Relaxed structures from a DFT study of interstitial F in ZnSe (F-43m)

They can include metastable forms and reference structures, such as a clean host or a free molecule. Learned potentials proposed many of the starting structures, and made any amorphous part.

A periodic cell (FSe27Zn27, charge +1), relaxed in HSE06:
55
Lattice="-8.4998 0 8.4998 0 8.4998 8.4998 -8.4998 8.4998 0" pbc="T T T"
Zn -5.679 5.662 0.025
Zn -2.778 0.444 2.781
Zn -2.848 5.656 2.849
Zn -5.708 2.855 2.879
Zn -5.695 8.464 2.859
Se -4.27 4.237 4.27
Se -7.105 7.037 4.274
Se -9.842 10.028 4.325
Zn -11.134 5.546 5.643
Zn -2.881 2.857 5.709
Zn -5.698 5.628 5.696
Zn -0.027 5.664 5.681
Zn -8.477 8.492 5.678
Zn -2.861 8.466 5.693
Zn -5.986 0.115 5.987
Se -7.103 4.185 7.107
Se -4.272 7.036 7.106
Se -9.901 7.067 7.067
Se -12.754 9.847 7.091
Se -7.07 9.93 7.07
Se -9.918 12.72 7.106
Zn -11.359 2.935 8.446
Zn -8.497 5.654 8.501
Zn -11.35 8.434 8.513
Zn -5.677 8.494 8.474
Zn -14.235 11.212 8.487
Zn -8.512 11.292 8.511
Zn -11.409 14.068 8.483
Zn -8.7 16.974 8.699
Se -4.321 10.027 9.845
Se -9.922 4.259 9.924
Se -12.773 7.054 9.941
Se -7.061 7.07 9.902
Se -9.9 9.827 9.902
Se -12.749 12.556 9.856
Se -7.104 12.719 9.919
Se -15.658 9.864 9.979
Se -10.174 15.424 10.179
Zn -5.639 5.551 11.134
Zn -11.327 11.21 11.327
Zn -8.445 2.939 11.363
Zn -8.51 8.435 11.351
Zn -8.482 14.067 11.409
Se -12.221 15.364 12.227
Se -9.939 7.058 12.776
Se -7.088 9.847 12.756
Se -12.77 9.865 12.769
Se -9.853 12.554 12.75
Se -15.51 12.835 12.761
F -13.625 15.54 13.63
Zn -14.151 11.344 14.15
Zn -8.484 11.213 14.235
Se -12.758 12.831 15.515
Se -9.975 9.864 15.657
Se -15.794 15.547 15.797

A periodic cell (FSe27Zn27, net moment 1 μB), relaxed in HSE06:
55
Lattice="-8.4998 0 8.4998 0 8.4998 8.4998 -8.4998 8.4998 0" pbc="T T T"
Zn -0.165 0.085 0.165
Zn -2.752 0.205 2.755
Zn -2.846 5.664 2.846
Zn -5.685 8.496 2.847
Zn -5.674 2.813 2.862
Se -4.261 4.229 4.262
Se -7.09 7.053 4.255
Se -9.872 9.96 4.277
Zn -2.865 2.815 5.674
Zn -5.68 5.648 5.679
Zn -8.492 8.484 5.671
Zn -2.848 8.497 5.683
Zn -8.508 14.185 5.72
Zn -5.962 0.042 5.962
Se -7.083 4.201 7.086
Se -9.907 7.047 7.067
Se -4.252 7.053 7.091
Se -12.755 9.835 7.072
Se -7.071 9.906 7.073
Se -9.93 12.695 7.087
Zn -11.371 2.912 8.47
Zn -8.495 5.646 8.497
Zn -11.341 8.438 8.503
Zn -5.67 8.484 8.491
Zn -14.176 11.259 8.474
Zn -8.506 11.296 8.505
Zn -11.351 14.114 8.49
Zn -5.717 14.183 8.505
Se -9.924 4.255 9.927
Se -7.063 7.049 9.91
Se -12.776 7.06 9.935
Se -9.905 9.842 9.907
Se -4.272 9.958 9.874
Se -12.737 12.626 9.859
Se -7.085 12.695 9.93
Se -15.611 9.932 9.967
Se -9.975 15.516 9.977
Zn -8.502 8.439 11.342
Zn -11.319 11.269 11.32
Zn -14.128 14.095 11.252
Zn -8.489 14.114 11.35
Zn -8.469 2.914 11.375
Se -12.303 15.318 12.307
Se -9.855 12.626 12.738
Se -9.933 7.061 12.778
Se -7.069 9.836 12.757
Se -12.765 9.9 12.765
Se -15.562 12.807 12.775
F -13.94 15.279 13.951
Zn -11.25 14.092 14.13
Zn -8.472 11.259 14.177
Zn -14.165 11.358 14.165
Se -9.964 9.932 15.611
Se -12.77 12.803 15.565
Se -15.851 15.578 15.853

A periodic cell (FSe27Zn27, charge -1), relaxed in HSE06:
55
Lattice="-8.4998 0 8.4998 0 8.4998 8.4998 -8.4998 8.4998 0" pbc="T T T"
Zn -0.02 0.021 0.019
Zn -2.845 2.845 0.041
Zn -5.694 5.693 0.05
Zn -2.842 0.049 2.842
Zn -5.683 2.846 2.845
Zn -0.041 2.842 2.844
Zn -8.487 5.689 2.845
Zn -2.846 5.681 2.847
Zn -5.685 8.495 2.846
Se -4.262 4.255 4.266
Se -7.099 7.099 4.276
Se -9.921 9.919 4.279
Zn -5.692 0.053 5.695
Zn -8.489 2.846 5.685
Zn -2.844 2.845 5.686
Zn -5.682 5.683 5.685
Zn -0.049 5.692 5.697
Zn -8.518 8.511 5.74
Zn -2.843 8.495 5.686
Se -7.102 4.268 7.106
Se -9.972 7.042 7.051
Se -4.272 7.1 7.103
Se -12.751 9.919 7.113
Se -7.06 9.952 7.065
Se -9.924 12.747 7.113
Zn -5.684 2.845 8.49
Zn -8.513 5.744 8.52
Zn -2.842 5.688 8.488
Zn -11.291 8.502 8.506
Zn -5.741 8.508 8.523
Zn -8.505 11.291 8.508
Se -12.752 12.752 9.836
Se -9.924 4.268 9.928
Se -12.756 7.101 9.931
Se -15.595 9.927 9.933
Se -4.275 9.92 9.924
Se -7.108 12.749 9.928
Se -9.93 15.592 9.934
Se -7.044 7.038 9.985
Se -9.951 9.945 9.956
Zn -8.503 8.502 11.294
Zn -11.43 11.437 11.433
Zn -14.045 14.049 11.489
Se -9.927 7.099 12.758
Se -12.758 9.839 12.762
Se -7.106 9.92 12.755
Se -15.708 12.763 12.774
F -12.765 12.781 12.769
Se -9.835 12.756 12.759
Se -12.765 15.711 12.77
Zn -14.057 11.48 14.059
Zn -11.483 14.058 14.054
Se -9.932 9.931 15.598
Se -15.6 15.596 15.603
Se -12.772 12.765 15.709

A periodic cell (FSe27Zn27, charge +1), relaxed in DD-RSH-CAM:
55
Lattice="-8.4998 0 8.4998 0 8.4998 8.4998 -8.4998 8.4998 0" pbc="T T T"
Zn -5.683 5.663 0.022
Zn -2.781 0.501 2.784
Zn -5.717 2.861 2.875
Zn -2.852 5.654 2.852
Zn -5.695 8.461 2.864
Se -4.273 4.235 4.274
Se -7.109 7.035 4.276
Se -9.826 10.048 4.333
Zn -11.127 5.551 5.631
Zn -2.878 2.861 5.72
Zn -5.698 5.628 5.699
Zn -0.022 5.666 5.686
Zn -8.475 8.491 5.679
Zn -2.863 8.461 5.692
Zn -5.96 0.063 5.96
Se -7.098 4.179 7.1
Se -4.273 7.036 7.109
Se -9.896 7.064 7.066
Se -12.752 9.834 7.079
Se -7.066 9.931 7.068
Se -9.921 12.733 7.119
Zn -11.36 2.953 8.438
Zn -8.493 5.646 8.496
Zn -11.347 8.431 8.511
Zn -5.678 8.49 8.475
Zn -14.248 11.185 8.478
Zn -8.513 11.292 8.512
Zn -11.42 14.065 8.496
Zn -8.725 16.964 8.723
Se -4.329 10.047 9.825
Se -12.763 12.528 9.846
Se -9.921 4.266 9.928
Se -12.773 7.057 9.941
Se -7.064 7.064 9.9
Se -9.9 9.828 9.902
Se -7.119 12.732 9.921
Se -15.667 9.856 9.991
Se -10.214 15.422 10.219
Zn -5.627 5.554 11.128
Zn -8.51 8.433 11.348
Zn -11.328 11.207 11.33
Zn -8.434 2.951 11.364
Zn -8.495 14.064 11.421
Se -12.207 15.397 12.213
Se -9.938 7.056 12.772
Se -7.075 9.836 12.753
Se -12.771 9.865 12.773
Se -9.844 12.528 12.765
Se -15.5 12.855 12.758
F -13.576 15.542 13.579
Zn -14.149 11.349 14.146
Zn -8.476 11.185 14.248
Se -12.756 12.849 15.501
Se -9.992 9.858 15.668
Se -15.806 15.549 15.811

A periodic cell (FSe27Zn27, net moment 1 μB), relaxed in DD-RSH-CAM:
55
Lattice="-8.4998 0 8.4998 0 8.4998 8.4998 -8.4998 8.4998 0" pbc="T T T"
Zn -0.172 0.087 0.172
Zn -2.753 0.221 2.756
Zn -2.846 5.664 2.846
Zn -5.685 8.496 2.846
Zn -5.675 2.815 2.863
Se -4.262 4.231 4.262
Se -7.09 7.054 4.254
Se -9.867 9.966 4.283
Zn -2.866 2.816 5.676
Zn -5.68 5.648 5.68
Zn -8.49 8.483 5.672
Zn -2.848 8.496 5.683
Zn -8.502 14.187 5.72
Zn -5.952 0.019 5.952
Se -7.083 4.201 7.086
Se -9.908 7.048 7.067
Se -4.252 7.053 7.091
Se -12.752 9.827 7.063
Se -7.071 9.907 7.073
Se -9.926 12.697 7.084
Zn -11.372 2.914 8.469
Zn -8.495 5.645 8.498
Zn -11.342 8.435 8.504
Zn -5.671 8.483 8.489
Zn -14.173 11.254 8.47
Zn -8.505 11.297 8.505
Zn -11.35 14.113 8.49
Zn -5.717 14.185 8.499
Se -9.924 4.255 9.927
Se -7.064 7.05 9.911
Se -12.778 7.059 9.935
Se -9.904 9.842 9.906
Se -4.279 9.964 9.868
Se -12.74 12.627 9.86
Se -7.082 12.698 9.927
Se -15.61 9.936 9.968
Se -9.987 15.515 9.988
Zn -8.503 8.436 11.343
Zn -11.319 11.269 11.32
Zn -14.132 14.094 11.258
Zn -8.489 14.113 11.349
Zn -8.467 2.916 11.376
Se -12.307 15.329 12.311
Se -9.856 12.627 12.741
Se -9.933 7.06 12.78
Se -7.06 9.828 12.754
Se -12.765 9.901 12.765
Se -15.562 12.807 12.778
F -13.934 15.266 13.945
Zn -11.256 14.092 14.135
Zn -8.468 11.254 14.174
Zn -14.165 11.357 14.166
Se -9.965 9.935 15.61
Se -12.773 12.803 15.565
Se -15.853 15.581 15.856

A periodic cell (FSe27Zn27, charge -1), relaxed in DD-RSH-CAM:
55
Lattice="-8.4998 0 8.4998 0 8.4998 8.4998 -8.4998 8.4998 0" pbc="T T T"
Zn -0.018 0.021 0.019
Zn -2.84 2.841 0.043
Zn -5.697 5.697 0.05
Zn -2.838 0.051 2.84
Zn -5.683 2.844 2.846
Zn -0.045 2.84 2.841
Zn -8.486 5.692 2.84
Zn -2.846 5.682 2.849
Zn -5.689 8.491 2.842
Se -4.264 4.256 4.269
Se -7.103 7.101 4.277
Se -9.918 9.917 4.281
Zn -5.695 0.052 5.696
Zn -8.488 2.844 5.691
Zn -2.843 2.844 5.685
Zn -5.683 5.685 5.685
Zn -0.048 5.695 5.696
Zn -8.517 8.509 5.744
Zn -2.843 8.492 5.691
Se -9.983 7.031 7.044
Se -7.101 4.271 7.107
Se -4.274 7.1 7.108
Se -12.75 9.92 7.11
Se -7.048 9.967 7.052
Se -9.921 12.746 7.109
Zn -5.688 2.841 8.489
Zn -8.511 5.742 8.517
Zn -2.837 5.691 8.488
Zn -11.29 8.503 8.506
Zn -5.742 8.508 8.52
Zn -8.507 11.289 8.509
Se -12.756 12.756 9.822
Se -9.924 4.273 9.925
Se -12.75 7.101 9.929
Se -15.598 9.928 9.935
Se -4.277 9.918 9.921
Se -7.107 12.746 9.927
Se -9.93 15.597 9.933
Se -7.033 7.027 9.99
Se -9.96 9.952 9.969
Zn -8.5 8.499 11.293
Zn -11.446 11.453 11.447
Zn -14.036 14.04 11.498
Se -9.927 7.103 12.756
Se -12.759 9.824 12.76
Se -7.108 9.922 12.755
Se -15.717 12.758 12.774
F -12.771 12.782 12.773
Se -9.82 12.757 12.758
Se -12.764 15.722 12.77
Zn -11.491 14.046 14.043
Zn -14.047 11.486 14.051
Se -9.93 9.927 15.6
Se -15.603 15.599 15.603
Se -12.77 12.764 15.721
